Relaxed structures: NaNO2

Films of NaNO2 with (010) faces were cut to different thicknesses. Each has the bulk's composition, and bare surfaces. The in-plane lattice was held at the bulk's, and all atoms relaxed.

The (010) surface of NaNO2 (Imm2), 13.5 Å film, relaxed in r2SCAN (VASP):
20
Lattice="5.4918 0 0 0 3.4598 0 0 0 25.9633" pbc="T T F"
O 2.616 1.73 6.53
N 3.391 1.73 7.501
Na 0.508 1.73 7.71
O 2.813 1.73 8.654
O 0.012 0 9.212
Na 3.236 0 10.231
N 0.7 0 10.282
O 0.007 0 11.335
O 2.753 1.73 11.918
Na 0.491 1.73 12.982
N 3.44 1.73 12.982
O 2.753 1.73 14.045
O 0.007 0 14.629
N 0.7 0 15.681
Na 3.236 0 15.732
O 0.012 0 16.751
O 2.813 1.73 17.309
Na 0.508 1.73 18.253
N 3.391 1.73 18.462
O 2.616 1.73 19.433

The (010) surface of NaNO2 (Imm2), 13.5 Å film, relaxed in PBEsol (VASP):
20
Lattice="5.5205 0 0 0 3.5472 0 0 0 25.9633" pbc="T T F"
O 2.647 1.774 6.512
N 3.414 1.774 7.491
Na 0.503 1.774 7.699
O 2.831 1.774 8.642
O 0.011 0 9.196
Na 3.239 0 10.222
N 0.699 0 10.267
O 0.008 0 11.323
O 2.772 1.774 11.916
Na 0.488 1.774 12.982
N 3.457 1.774 12.982
O 2.772 1.774 14.047
O 0.008 0 14.64
N 0.699 0 15.696
Na 3.239 0 15.742
O 0.011 0 16.767
O 2.831 1.774 17.322
Na 0.503 1.774 18.264
N 3.414 1.774 18.472
O 2.647 1.774 19.451
